Relaxed structures: Ca3Mg2Ga

In Ca3Mg2Ga, one Ga atom in 6 was replaced by Li, Al or Cd. All runs used one cell of 36 atoms, in which the atoms and the lattice relaxed.

Ca3Mg2Ga (C2/m), relaxed in r2SCAN:
{"group": "C2/m", "cell": {"a": 5.38, "b": 16.273, "c": 7.811, "beta": 90.01}, "sites": [["Ca", "4i", 0, 0, 0.7381], ["Ca", "8j", 0, 0.3267, 0.2746], ["Ga", "4h", 0, 0.1541, 0.5], ["Mg", "2b", 0, 0.5, 0], ["Mg", "2d", 0, 0.5, 0.5], ["Mg", "4g", 0, 0.1656, 0]]}

Ca3Mg2Ga (started in C2/m), relaxed in PBEsol:
{"group": "Cmmm", "cell": {"a": 5.314, "b": 16.058, "c": 7.756}, "sites": [["Ca", "4k", 0, 0, 0.262], ["Ca", "8n", 0, 0.3268, 0.2744], ["Ga", "4j", 0, 0.1552, 0.5], ["Mg", "2b", 0, 0.5, 0], ["Mg", "2c", 0, 0.5, 0.5], ["Mg", "4i", 0, 0.1656, 0]]}

Li substituting for Ga in Ca3Mg2Ga (C2/m), 1 in 6, relaxed in r2SCAN:
36
Lattice="-5.4193 0 7.8572 8.1241 -8.1532 -0.0032 8.1241 8.1532 -0.0032" pbc="T T T"
Mg 5.416 -2.662 -0.002
Mg 13.54 -0.032 -0.005
Mg 8.103 0.052 0.027
Mg 5.416 2.696 -0.002
Mg 8.101 5.409 0.034
Mg 10.768 2.693 0.087
Ca 10.826 -0.114 2.002
Ca 0.008 -0.012 2.047
Ca 5.529 -5.329 2.057
Ca 8.129 -2.821 2.131
Ca 2.711 -2.707 2.086
Ca 5.411 -0.003 2.074
Ca 2.713 2.833 2.135
Ca 8.004 2.829 2.157
Ca 5.406 5.327 2.158
Ga 0.056 -2.582 3.927
Ga 5.356 -2.582 3.926
Ga 10.83 -2.581 3.923
Mg 8.137 0.014 3.934
Mg 13.524 0.014 3.912
Mg 2.706 0.072 3.926
Ga 0.077 2.51 3.898
Li 10.83 2.614 3.923
Ga 5.335 2.51 3.955
Ca 5.532 -5.324 5.693
Ca 8.131 -2.826 5.692
Ca 2.7 2.833 5.718
Ca 5.408 5.333 5.719
Ca 2.702 -2.707 5.767
Ca 10.835 -0.114 5.845
Ca 0.002 -0.003 5.779
Ca 5.405 -0.012 5.806
Ca 8.008 2.824 5.793
Mg 2.769 -5.46 7.763
Mg 5.436 -2.744 7.816
Mg -2.691 0.052 7.826

Li substituting for Ga in Ca3Mg2Ga (C2/m), 1 in 6, relaxed in PBEsol:
36
Lattice="-5.3602 0 7.7731 8.0361 -8.0573 -0.0028 8.0361 8.0573 -0.0028" pbc="T T T"
Mg 5.357 -2.631 -0.002
Mg 8.017 0.044 0.026
Mg 13.394 -0.03 -0.005
Mg 5.357 2.663 -0.002
Mg 8.015 5.351 0.032
Mg 10.657 2.662 0.073
Ca 5.461 -5.267 2.04
Ca 10.708 -0.108 1.988
Ca 0.008 -0.01 2.025
Ca 8.041 -2.786 2.108
Ca 2.681 -2.68 2.065
Ca 5.353 0 2.052
Ca 2.685 2.797 2.11
Ca 7.925 2.791 2.13
Ca 5.349 5.263 2.133
Ga 0.048 -2.564 3.884
Ga 5.307 -2.564 3.886
Ga 10.713 -2.572 3.882
Mg 8.045 0.011 3.894
Mg 13.382 0.011 3.87
Mg 2.677 0.065 3.885
Ga 0.07 2.505 3.854
Ga 5.285 2.505 3.915
Li 10.713 2.6 3.882
Ca 5.466 -5.266 5.637
Ca 8.042 -2.794 5.634
Ca 2.674 -2.68 5.704
Ca 0.002 0 5.717
Ca 5.347 -0.01 5.744
Ca 2.67 2.797 5.66
Ca 7.93 2.79 5.727
Ca 5.35 5.272 5.658
Ca 10.719 -0.108 5.775
Mg 2.734 -5.396 7.693
Mg 5.376 -2.707 7.735
Mg -2.663 0.044 7.743

Al substituting for Ga in Ca3Mg2Ga (C2/m), 1 in 6, relaxed in r2SCAN:
36
Lattice="-5.3974 0 7.8006 8.0947 -8.1548 -0.0009 8.0947 8.1548 -0.0009" pbc="T T T"
Mg 5.396 -2.669 -0.001
Mg 2.712 0.016 0.012
Mg 13.491 -0.013 -0.002
Mg 5.396 2.696 -0.001
Mg 8.086 5.434 0.022
Mg 10.763 2.693 0.052
Ca 10.784 -0.055 2.002
Ca -0.009 -0.001 2.049
Ca 5.438 -5.323 2.101
Ca 2.7 -2.799 2.126
Ca 8.098 -2.821 2.13
Ca 5.412 0 2.062
Ca 2.697 2.832 2.135
Ca 8.052 2.829 2.146
Ca 5.391 5.331 2.148
Ga 0.021 -2.541 3.901
Ga 5.374 -2.541 3.899
Ga 10.793 -2.524 3.899
Mg 2.698 0.02 3.9
Mg 8.149 0.032 3.913
Mg 13.436 0.032 3.885
Ga 0.025 2.522 3.898
Ga 5.371 2.522 3.902
Al 10.793 2.5 3.899
Ca 5.438 -5.326 5.653
Ca 2.696 -2.799 5.673
Ca 8.1 -2.824 5.65
Ca -0.017 0 5.738
Ca 2.699 2.832 5.664
Ca 8.052 2.832 5.698
Ca 5.392 5.334 5.668
Ca 10.801 -0.055 5.796
Ca 5.404 -0.001 5.75
Mg 2.727 -5.462 7.746
Mg 5.405 -2.721 7.776
Mg 2.683 0.016 7.787

Al substituting for Ga in Ca3Mg2Ga (C2/m), 1 in 6, relaxed in PBEsol:
36
Lattice="-5.3326 0 7.7395 7.9986 -8.0446 -0.0002 7.9986 8.0446 -0.0002" pbc="T T T"
Mg 5.332 -2.636 0
Mg 2.679 0.015 0.01
Mg 13.331 -0.013 0
Mg 5.332 2.66 0
Mg 10.638 2.657 0.047
Mg 7.99 5.363 0.019
Ca -0.007 -0.001 2.031
Ca 5.346 0.001 2.044
Ca 10.657 -0.05 1.992
Ca 5.37 -5.252 2.086
Ca 2.667 -2.761 2.108
Ca 8.001 -2.783 2.114
Ca 2.665 2.792 2.118
Ca 7.96 2.789 2.126
Ca 5.328 5.259 2.13
Ga 0.021 -2.523 3.871
Ga 5.311 -2.523 3.868
Ga 10.665 -2.508 3.869
Mg 2.666 0.017 3.87
Mg 8.046 0.029 3.881
Mg 13.284 0.029 3.857
Ga 0.021 2.505 3.867
Ga 5.311 2.505 3.872
Al 10.665 2.489 3.869
Ca 5.371 -5.255 5.613
Ca 2.666 -2.761 5.632
Ca 8.003 -2.786 5.609
Ca 2.667 2.792 5.622
Ca 5.33 5.262 5.626
Ca -0.013 0.001 5.695
Ca 5.339 -0.001 5.708
Ca 10.672 -0.05 5.747
Ca 7.961 2.792 5.653
Mg 2.693 -5.388 7.692
Mg 5.341 -2.682 7.72
Mg 2.653 0.015 7.729

Cd substituting for Ga in Ca3Mg2Ga (C2/m), 1 in 6, relaxed in r2SCAN:
36
Lattice="-5.3993 0 7.8526 8.0956 -8.1397 -0.0023 8.0956 8.1397 -0.0023" pbc="T T T"
Mg 5.397 -2.663 -0.002
Mg 8.078 0.029 0.009
Mg 13.493 -0.019 -0.004
Mg 5.397 2.694 -0.002
Mg 8.084 5.413 0.028
Mg 10.749 2.694 0.067
Ca 10.788 -0.077 2.017
Ca 0.007 0.002 2.045
Ca 5.467 -5.318 2.094
Ca 2.702 -2.755 2.123
Ca 8.101 -2.82 2.137
Ca 5.395 0.003 2.066
Ca 2.7 2.827 2.142
Ca 8.021 2.823 2.159
Ca 5.387 5.317 2.157
Ga 10.793 -2.556 3.923
Ga 0.017 -2.53 3.922
Ga 5.378 -2.53 3.928
Mg 2.697 0.049 3.925
Mg 8.099 0.006 3.935
Mg 13.487 0.006 3.91
Ga 0.054 2.507 3.914
Ga 5.341 2.507 3.936
Cd 10.793 2.534 3.923
Ca 5.47 -5.316 5.688
Ca 2.693 -2.755 5.727
Ca 8.104 -2.823 5.69
Ca 2.695 2.827 5.708
Ca 5.389 5.319 5.71
Ca 10.798 -0.077 5.828
Ca 0 0.003 5.783
Ca 5.388 0.002 5.805
Ca 8.023 2.821 5.754
Mg 2.741 -5.446 7.78
Mg 5.407 -2.727 7.819
Mg -2.683 0.029 7.84

Cd substituting for Ga in Ca3Mg2Ga (C2/m), 1 in 6, relaxed in PBEsol:
36
Lattice="-5.3376 0 7.7793 8.0041 -8.0379 -0.0015 8.0041 8.0379 -0.0015" pbc="T T T"
Mg 5.336 -2.633 -0.001
Mg 7.989 0.025 0.01
Mg 13.34 -0.017 -0.003
Mg 5.336 2.659 -0.001
Mg 7.994 5.349 0.028
Mg 10.634 2.66 0.059
Ca 10.665 -0.074 2.004
Ca 0.007 0.003 2.026
Ca 5.334 0.004 2.048
Ca 5.401 -5.251 2.079
Ca 8.01 -2.784 2.117
Ca 2.671 -2.722 2.103
Ca 2.67 2.79 2.119
Ca 7.935 2.785 2.135
Ca 5.326 5.25 2.134
Ga 0.013 -2.512 3.885
Ga 5.322 -2.512 3.893
Ga 10.671 -2.545 3.887
Mg 2.667 0.045 3.889
Mg 8.005 0.002 3.899
Mg 13.338 0.002 3.875
Ga 0.05 2.497 3.877
Ga 5.284 2.497 3.9
Cd 10.671 2.523 3.887
Ca 5.404 -5.252 5.64
Ca 8.013 -2.788 5.642
Ca 2.664 -2.722 5.674
Ca 0.001 0.004 5.73
Ca 2.665 2.79 5.658
Ca 7.938 2.787 5.697
Ca 5.329 5.254 5.659
Ca 10.677 -0.074 5.77
Ca 5.328 0.003 5.751
Mg 2.705 -5.377 7.717
Mg 5.345 -2.689 7.748
Mg -2.654 0.025 7.767
